Computed properties of Na2TaNbO6 (Fm-3m)

Na2TaNbO6 was modelled from K2TaNbO6 (Fm-3m; itself made from KTaO3 by substitution) by replacing K by Na.

How was it computed?
VASP relaxed the cell in PBEsol, with PBE PAW potentials (O, Na_pv, Nb_sv, Ta_pv), a 520 eV cutoff, Gaussian smearing of 0.02 eV. That geometry also served for the hybrid HSE06@PBE (GPAW). A copy was also relaxed with the machine-learned potential MACE-MPA-0.

Computing times, on virtual CPUs of a shared server
Method | k-points | One run
PBEsol (VASP) | 6×6×6 | not given
revTPSS (VASP) | 6×6×6 | not given
HSE06@PBE (GPAW) | 3×3×3 | 91 s on 2 CPUs
MACE-MPA-0 | n/a | under 1 s on 1 CPU
One run is the wall time to compute the 10-atom cell from scratch, at fixed geometry with those k-points, plus any analysis of its bands, orbitals and charges, which differs between methods.

A machine-learned potential finds that this structure, once disturbed, distorts and gains at least 19 meV per atom.

Where are the atoms?
The crystal is cubic (Fm-3m). Its primitive cell in fractional coordinates:
a, b, c = 5.58, 5.58, 5.58 Å; α, β, γ = 60°, 60°, 60°
O 0.2497 0.7503 0.2497
O 0.2497 0.2497 0.7503
O 0.7503 0.2497 0.2497
O 0.7503 0.2497 0.7503
O 0.7503 0.7503 0.2497
O 0.2497 0.7503 0.7503
Na 0.25 0.25 0.25
Na 0.75 0.75 0.75
Nb 0 0 0
Ta 0.5 0.5 0.5

What does the calculation predict?
Property | Method and value
Band gap (eV) | PBEsol gives 1.90, HSE06@PBE gives 3.80
Formation energy (eV/atom) | PBEsol gives −2.648, MACE-MPA-0 gives −2.679
Volume per atom (Å³) | PBEsol gives 12.29, MACE-MPA-0 gives 12.75
Bulk modulus (GPa) | PBEsol gives 201, MACE-MPA-0 gives 183
Mean electronic permittivity | PBEsol gives 5.69

In PBEsol the gap is direct; the valence edge is mainly O p; the conduction edge is mainly Nb d and Ta d.

What is known of its stability?
At 0 K, PBEsol finds it unstable, with imaginary vibration at the zone centre (down to 120i cm⁻¹).